Relaxed structures: Pb6S2SeTe3

One point defect at a time was put into Pb6S2SeTe3: Se-on-S antisite (site 1 of 2); Te vacancy (site 1 of 3); O interstitial. The perfect cell has 36 atoms. Its lattice was held, and the atoms relaxed.

Pb6S2SeTe3 (C2), relaxed in r2SCAN:
{"group": "C2", "cell": {"a": 7.715, "b": 13.411, "c": 7.719, "beta": 109.74}, "sites": [["Pb", "4c", 0.2324, 0.0791, 0.7343], ["Pb", "4c", 0.2418, 0.2643, 0.2634], ["Pb", "4c", 0.2442, 0.4097, 0.7436], ["S", "2b", 0, 0.2464, 0.5], ["S", "2b", 0, 0.914, 0.5], ["Se", "2a", 0, 0.4215, 0], ["Te", "2a", 0, 0.0816, 0], ["Te", "2a", 0, 0.7429, 0], ["Te", "2b", 0, 0.5875, 0.5]]}

A neutral Se-on-S antisite (site 1 of 2) in Pb6S2SeTe3 (C2), 36-atom cell, relaxed in r2SCAN:
36
Lattice="1.268 -6.7055 7.262 1.268 6.7055 7.262 -10.3048 0 7.2904" pbc="T T T"
S -1.422 -1.16 3.686
Pb -3.773 -1.212 5.313
Pb -0.115 1.102 5.326
Pb 0.029 -3.152 5.367
Te 1.25 -5.587 7.24
Te -2.59 -3.464 7.271
Se -6.488 -1.061 7.333
Te -2.59 1.072 7.271
Te 1.264 3.252 7.259
Pb -8.881 -1.16 9.03
Pb -1.381 3.532 9.146
Pb -1.218 -5.645 9.192
Pb -5.208 -3.152 9.176
Pb -1.407 -1.212 9.229
Pb -5.064 1.102 9.217
Te -3.882 -5.535 10.912
Se -7.742 -3.421 10.917
S -0.014 -3.421 10.912
S -3.757 -1.16 10.857
Te -7.742 1.189 10.917
Te -0.029 1.171 10.893
S -3.898 3.285 10.893
Pb -6.53 -5.687 12.637
Pb -2.693 1.06 12.613
Pb -6.328 3.542 12.61
Pb -2.53 -3.173 12.659
Pb 1.226 -1.208 12.663
Pb -6.603 -1.16 12.803
Te -5.175 -3.454 14.546
Se -8.996 -1.061 14.5
Se -1.322 -1.052 14.534
Te -5.161 1.118 14.565
Pb -3.869 -1.208 16.404
Pb -7.888 -3.163 16.485
Pb -7.686 1.018 16.458
S -6.474 -1.169 18.179

A neutral Se-on-S antisite (site 1 of 2) in Pb6S2SeTe3 (C2), 36-atom cell, relaxed in PBEsol:
36
Lattice="1.2512 -6.5834 7.1658 1.2512 6.5834 7.1658 -10.1665 0 7.1935" pbc="T T T"
S -1.311 -1.114 3.589
Pb 0.036 -3.094 5.308
Pb -3.817 -1.2 5.296
Pb -0.113 1.036 5.251
Te 1.231 -5.472 7.142
Te -2.555 -3.394 7.175
Se -6.36 -1.017 7.21
Te -2.555 1.08 7.175
Te 1.251 3.187 7.164
Pb -5.145 -3.094 9.042
Pb -8.881 -1.159 8.999
Pb -1.389 3.47 9.035
Pb -1.201 -5.558 9.082
Pb -1.292 -1.2 9.054
Pb -4.996 1.036 9.099
Te -0.027 1.17 10.747
Te -3.831 -5.414 10.769
Se -7.638 -3.339 10.772
S -0.025 -3.334 10.756
S -3.798 -1.114 10.761
Te -7.638 1.176 10.772
S -3.833 3.249 10.759
Pb -2.657 1.025 12.434
Pb -6.447 -5.61 12.474
Pb -2.469 -3.113 12.481
Pb -6.395 -1.159 12.544
Pb 1.215 -1.209 12.469
Pb -6.266 3.465 12.485
Se -8.916 -1.017 14.334
Se -1.303 -1.006 14.341
Te -5.109 -3.396 14.352
Te -5.089 1.111 14.374
Pb -7.759 -3.118 16.224
Pb -3.822 -1.209 16.213
Pb -7.578 0.974 16.236
S -6.387 -1.138 17.938

A neutral Te vacancy (site 1 of 3) in Pb6S2SeTe3 (C2), 36-atom cell, relaxed in r2SCAN:
35
Lattice="1.268 -6.7055 7.262 1.268 6.7055 7.262 -10.3048 0 7.2904" pbc="T T T"
S -1.295 -1.142 3.636
Pb -3.855 -1.286 5.321
Pb -0.12 1.057 5.326
Pb 0.153 -3.183 5.385
Te -2.613 -3.474 7.275
Se -6.447 -0.948 7.281
Te -2.59 1.068 7.31
Se 1.238 -1.098 7.426
Pb -5.414 1.393 8.711
Pb -1.213 -1.142 9.036
Pb -1.475 3.522 9.148
Pb -1.202 -5.648 9.208
Pb -5.208 -3.153 9.208
Pb -9.039 -1.286 9.241
Te -4.021 -5.657 10.833
S -0.027 -3.525 10.898
S -7.766 -3.303 10.91
Te -0.027 1.219 10.898
S -3.861 3.402 10.914
Te -7.605 1.048 10.991
S -3.947 -1.298 11.055
Pb -2.754 1.088 12.532
Pb -2.454 -3.186 12.562
Pb -6.289 -1.265 12.629
Pb -6.418 3.553 12.616
Pb 1.159 -1.142 12.76
Pb -6.212 -5.312 13.112
Se -1.291 -1.098 14.37
Te -9.036 -5.638 14.514
Te -5.179 1.09 14.543
Te -9.014 3.231 14.549
Pb -7.904 -3.186 16.524
Pb -4.069 -1.265 16.457
Pb -7.604 1.088 16.554
S -6.411 -1.298 18.031

A neutral Te vacancy (site 1 of 3) in Pb6S2SeTe3 (C2), 36-atom cell, relaxed in PBEsol:
35
Lattice="1.2512 -6.5834 7.1658 1.2512 6.5834 7.1658 -10.1665 0 7.1935" pbc="T T T"
S -1.277 -1.142 3.588
Pb 0.124 -3.115 5.321
Pb -3.832 -1.223 5.274
Pb -0.098 1.01 5.282
Te -2.566 -3.43 7.161
Se -6.361 -0.906 7.184
Te -2.58 1.026 7.195
Se 1.253 -1.052 7.27
Pb -5.295 1.458 8.69
Pb -5.17 -3.056 9.045
Pb -1.225 -1.186 8.971
Pb -1.428 3.468 9.019
Pb -1.206 -5.573 9.059
Pb -8.889 -1.223 9.094
Te -3.956 -5.536 10.679
S -3.876 3.28 10.706
S -0.026 -3.401 10.753
S -7.594 -3.304 10.828
S -3.862 -1.222 10.842
Te -0.026 1.175 10.753
Te -7.514 1.047 10.855
Pb -2.725 1.024 12.348
Pb -2.455 -3.147 12.388
Pb -6.216 -1.291 12.518
Pb 1.173 -1.186 12.536
Pb -6.3 3.528 12.489
Pb -6.175 -5.125 12.844
Se -1.305 -1.052 14.237
Te -8.89 -5.558 14.34
Te -5.109 1.093 14.35
Te -8.904 3.153 14.373
Pb -4.002 -1.291 16.182
Pb -7.764 -3.147 16.312
Pb -7.494 1.024 16.352
S -6.357 -1.222 17.858

A neutral O interstitial in Pb6S2SeTe3 (C2), 36-atom cell, relaxed in r2SCAN:
37
Lattice="1.268 -6.7055 7.262 1.268 6.7055 7.262 -10.3048 0 7.2904" pbc="T T T"
S -1.444 -1.113 3.616
Pb -0.064 0.878 5.335
Pb 0.038 -3.215 5.433
Pb -3.855 -1.165 5.375
Te 0.959 3.268 7.08
Te 1.249 -5.61 7.246
Se -6.32 -0.818 7.244
Te -2.589 1.125 7.19
Te -2.609 -3.446 7.25
Pb -8.825 -1.5 9.04
Pb -5.548 -3.186 9.05
Pb -1.204 -5.581 9.242
Pb -1.405 -1.284 9.198
Pb -1.504 3.618 9.228
Pb -4.999 1.077 9.277
Te 0.019 1.246 10.698
S -0.078 -3.406 10.774
S -3.702 -1.054 10.838
Te -3.919 -5.538 10.863
Te -7.726 1.173 10.862
S -3.841 3.246 10.894
S -7.731 -3.448 11.183
Pb -2.553 1.025 12.517
Pb -6.535 -5.659 12.679
Pb -2.554 -3.143 12.673
Pb 1.105 -1.106 12.674
Pb -6.616 -1.272 12.758
Pb -6.405 3.449 13.149
Se -8.996 -1.058 14.431
Se -1.264 -1.017 14.359
Te -4.936 0.832 14.45
Te -5.171 -3.452 14.541
O -6.436 3.361 15.503
Pb -7.432 1.42 16.346
Pb -7.834 -3.088 16.608
Pb -4.058 -1.361 16.685
S -6.391 -1.125 18.15

A neutral O interstitial in Pb6S2SeTe3 (C2), 36-atom cell, relaxed in PBEsol:
37
Lattice="1.2512 -6.5834 7.1658 1.2512 6.5834 7.1658 -10.1665 0 7.1935" pbc="T T T"
S -1.362 -1.126 3.549
Pb -0.12 0.929 5.175
Pb -3.822 -1.164 5.293
Pb 0.039 -3.122 5.372
Te 0.947 3.174 7.026
Se -6.198 -0.796 7.117
Te -2.538 1.099 7.122
Te -2.583 -3.393 7.176
Pb -1.217 -5.559 9.043
Pb -5.462 -3.093 8.953
Pb -8.78 -1.446 8.977
Pb -1.354 -1.246 9.058
Pb -4.95 1.044 9.131
Pb -1.491 3.523 9.07
Te 0.056 1.213 10.586
Te -3.84 -5.402 10.721
S -0.049 -3.356 10.686
S -3.689 -1.062 10.719
Te -7.607 1.156 10.737
S -3.806 3.194 10.788
S -7.631 -3.36 11.053
Pb -2.526 1.02 12.321
Pb -6.469 -5.578 12.455
Pb -2.518 -3.088 12.49
Pb 1.129 -1.132 12.46
Pb -6.504 -1.227 12.585
Pb -6.322 3.407 12.938
Se -1.244 -0.981 14.238
Se -8.883 -0.994 14.3
Te -4.842 0.84 14.287
Te -8.893 -5.503 14.365
Te -5.092 -3.403 14.366
O -6.368 3.319 15.3
Pb -7.349 1.341 16.111
Pb -7.763 -3.049 16.305
Pb -3.992 -1.333 16.447
S -6.344 -1.101 17.944
